Relaxed structures: CuGaO2

Biaxial strain was applied to CuGaO2 in the (10-10) plane. Positive strain is tensile. Indices refer to the conventional cell of the ordered crystal (R3m). On the cubic axes of the simpler crystal in which Cu and Ga aren't told apart, (10-10) is of the type {211}. The atoms and the rest of the lattice relaxed, so that the only stress is the imposed one.

CuGaO2 (R3m), -1.2% biaxial strain in the (10-10) plane, relaxed in LDA (VASP):
{"group": "Cm", "cell": {"a": 5.64, "b": 3.176, "c": 5.263, "beta": 106.69}, "sites": [["Cu", "2a", 0.0379, 0, 0.0166], ["Ga", "2a", 0.4814, 0, 0.4965], ["O", "2a", 0.3399, 0.5, 0.6023], ["O", "2a", 0.3908, 0, 0.1347]]}

CuGaO2 (R3m), +1.2% biaxial strain in the (10-10) plane, relaxed in LDA (VASP):
{"group": "Cm", "cell": {"a": 5.486, "b": 3.253, "c": 5.499, "beta": 109.8}, "sites": [["Cu", "2a", 0.0001, 0, 0.9736], ["Ga", "2a", 0.0004, 0.5, 0.5109], ["O", "2a", 0.1228, 0.5, 0.865], ["O", "2a", 0.1266, 0, 0.4005]]}

CuGaO2 (R3m), +2.4% biaxial strain in the (10-10) plane, relaxed in LDA (VASP):
{"group": "Cm", "cell": {"a": 5.414, "b": 3.292, "c": 5.528, "beta": 108.71}, "sites": [["Cu", "2a", 0.4979, 0.5, 0.0271], ["Ga", "2a", 0.4984, 0, 0.4874], ["O", "2a", 0.374, 0.5, 0.5986], ["O", "2a", 0.3797, 0, 0.1368]]}

CuGaO2 (R3m), +2.4% biaxial strain in the (10-10) plane, other dimensions held, relaxed in LDA (VASP):
{"group": "Cm", "cell": {"a": 5.568, "b": 3.292, "c": 5.555, "beta": 109.52}, "sites": [["Cu", "2a", 0.0059, 0, 0.0346], ["Ga", "2a", 0.4973, 0, 0.4871], ["O", "2a", 0.3685, 0.5, 0.594], ["O", "2a", 0.3783, 0, 0.1343]]}
